Relaxed structures: GaAl2N3

In GaAl2N3, one N atom in 18 (site 1 of 6) was replaced by P or S. All runs used one cell of 36 atoms, in which the atoms and the lattice relaxed.

P substituting for N (site 1 of 6) in GaAl2N3 (Cm), 1 in 18, relaxed in PBE (VASP):
36
Lattice="7.585 0 0.0203 1.4951 -4.7984 5.6703 -1.4951 -4.7984 -5.6703" pbc="T T T"
Ga 1.652 -4.798 -4.998
Al 4.827 -4.798 -4.613
Al -0.449 -6.385 -3.16
Al -0.449 -3.211 -3.16
P 3.836 -4.798 -2.63
Al 2.563 -6.605 -2.52
Al 2.563 -2.992 -2.52
N 6.971 -4.798 -2.059
Al 5.126 -7.983 -1.268
Al 5.126 -1.614 -1.268
Al 5.385 -4.798 -0.999
N 1.774 -6.443 -0.816
N 1.774 -3.154 -0.816
Ga 0.643 -8.005 -0.651
Ga 0.643 -1.592 -0.651
Ga 0.724 -4.798 -0.644
N 4.994 -6.446 -0.098
N 4.994 -3.15 -0.098
Ga 3.13 -6.391 0.613
Ga 3.13 -3.206 0.613
N 7.344 -7.997 1.108
N 7.295 -4.798 1.121
N 7.344 -1.6 1.108
Al 6.254 -6.433 1.336
Al 6.254 -3.164 1.336
N 2.792 -7.958 1.749
N 2.792 -1.639 1.749
N 2.844 -4.798 1.768
Al 1.055 -4.798 2.498
N 5.288 -6.349 3.001
N 5.288 -3.248 3.001
Al 4.211 -4.798 3.153
N 8.351 -6.401 3.558
N 8.351 -3.196 3.558
N 3.293 -4.798 4.829
N 6.432 -4.798 5.414

S substituting for N (site 1 of 6) in GaAl2N3 (Cm), 1 in 18, relaxed in PBE (VASP):
36
Lattice="7.6011 0 0.0327 1.5076 -4.8048 5.6894 -1.5076 -4.8048 -5.6894" pbc="T T T"
Ga 1.631 -4.805 -5.031
Al 4.877 -4.805 -4.665
Al -0.45 -6.403 -3.169
Al -0.45 -3.207 -3.169
S 3.828 -4.805 -2.649
Al 2.537 -6.662 -2.503
Al 2.537 -2.948 -2.503
N 6.946 -4.805 -2.072
Al 5.144 -7.999 -1.264
Al 5.144 -1.61 -1.264
Al 5.413 -4.805 -0.975
N 1.785 -6.434 -0.811
N 1.785 -3.175 -0.811
Ga 0.639 -8.024 -0.673
Ga 0.639 -1.585 -0.673
Ga 0.707 -4.805 -0.644
N 5.001 -6.442 -0.114
N 5.001 -3.168 -0.114
Ga 3.131 -6.396 0.638
Ga 3.131 -3.214 0.638
N 7.354 -8.003 1.14
N 7.305 -4.805 1.134
N 7.354 -1.606 1.14
Al 6.274 -6.431 1.341
Al 6.274 -3.178 1.341
N 2.823 -7.98 1.783
N 2.854 -4.805 1.795
N 2.823 -1.63 1.783
Al 1.059 -4.805 2.512
N 5.314 -6.373 3.015
N 5.314 -3.237 3.015
Al 4.215 -4.805 3.172
N 8.361 -6.413 3.569
N 8.361 -3.197 3.569
N 3.32 -4.805 4.855
N 6.479 -4.805 5.463
